Crystal record: Cd2BiVO6 (Cmc21)

The starting structure is Materials Project mp-1207861.

VASP relaxed the atoms and the lattice in PBE+U, with PBE PAW potentials (O, V_pv, Cd, Bi), a 520 eV cutoff, Gaussian smearing of 0.05 eV, U = 3.25 eV on V d and 3×3×4 k-points along the computed cell's own vectors. r2SCAN was run once at that geometry, with no U, from the same starting spins. The spins are collinear and spin–orbit coupling is left out, so no moment has an orbital part. An atom's moment is the part within a sphere round it, so the atoms' moments needn't add up to the cell's.

Computing times, on virtual CPUs of a shared Intel Xeon server
Method | k-points | Work | Runs | Total CPU time
PBE+U (VASP) | 3×3×4 | 1 cell of 20 atoms, relaxed | 3 | 31 min
r2SCAN (VASP) | 3×3×4 | 1 cell of 20 atoms, fixed geometry | 1 | 29 min
A total includes any relaxation, mostly from another method's geometry, and further runs for band edges, spin states, other properties or references, whose cells and meshes can differ.

The PBE+U formation energy is against the pure elements, each relaxed by the same method but with no U on V. It includes the fitted corrections of Wang et al. (2021) that the Materials Project uses: −0.687 eV for each O and −1.700 eV for each V. In a test on known compounds, such values lay typically 0.05 eV per atom from measured enthalpies, and over 0.18 in one case of ten. It doesn't show whether the crystal is stable against other compounds.

The crystal is orthorhombic, Cmc21 (No. 36), with a = 8.883 Å, b = 11.607 Å, c = 5.706 Å. These and the sites are of the conventional cell, and the computed one has 20 atoms.

Element | Site | Position | Spin moment in PBE+U (μB) | Spin moment in r2SCAN (μB)
O | 8b | 0.3417, 0.2740, 0.3721 | 0.00 | 0.00
O | 8b | 0.1548, 0.4952, 0.2781 | 0.00 | 0.00
O | 4a | 0, 0.2046, 0.3179 | 0.00 | 0.00
O | 4a | 0, 0.0215, 0.9978 | 0.00 | 0.00
V | 4a | 0, 0.1694, 0.0155 | 0.00 | 0.00
Cd | 8b | 0.2960, 0.3880, 0.0218 | 0.00 | 0.00
Bi | 4a | 0, 0.5953, 0.0349 | 0.00 | 0.00

Property | Method and value
Net spin moment of the 20-atom cell | PBE+U gives 0.00 μB, r2SCAN gives 0.01 μB
Formation energy | PBE+U gives −1.865 eV/atom
Volume | PBE+U gives 14.71 Å³ per atom

In PBE+U the state given has no atom with a moment of 0.1 μB or more, and a gap at the computed k-points. Its spins started with sizes of 3 μB on V. The crystal was first relaxed from a start with parallel spins, and one other pattern of signs was then tried at that geometry. That ended with much the same moments as the first. An order that wasn't tried may lie lower. The relaxation kept the symmetry of the atoms and their starting spins. Any distortions of under 0.02 Å were then averaged out.

The measured lattice constant c is 5.646 Å (quoted by Nunes et al., 2016; one of 2 reports), while PBE+U gives 5.706 Å. The measured lattice constant a is 8.644 Å (quoted by Nunes et al., 2016; one of 2 reports), while PBE+U gives 8.883 Å. The measured lattice constant b is 11.459 Å (quoted by Nunes et al., 2016; one of 2 reports), while PBE+U gives 11.607 Å.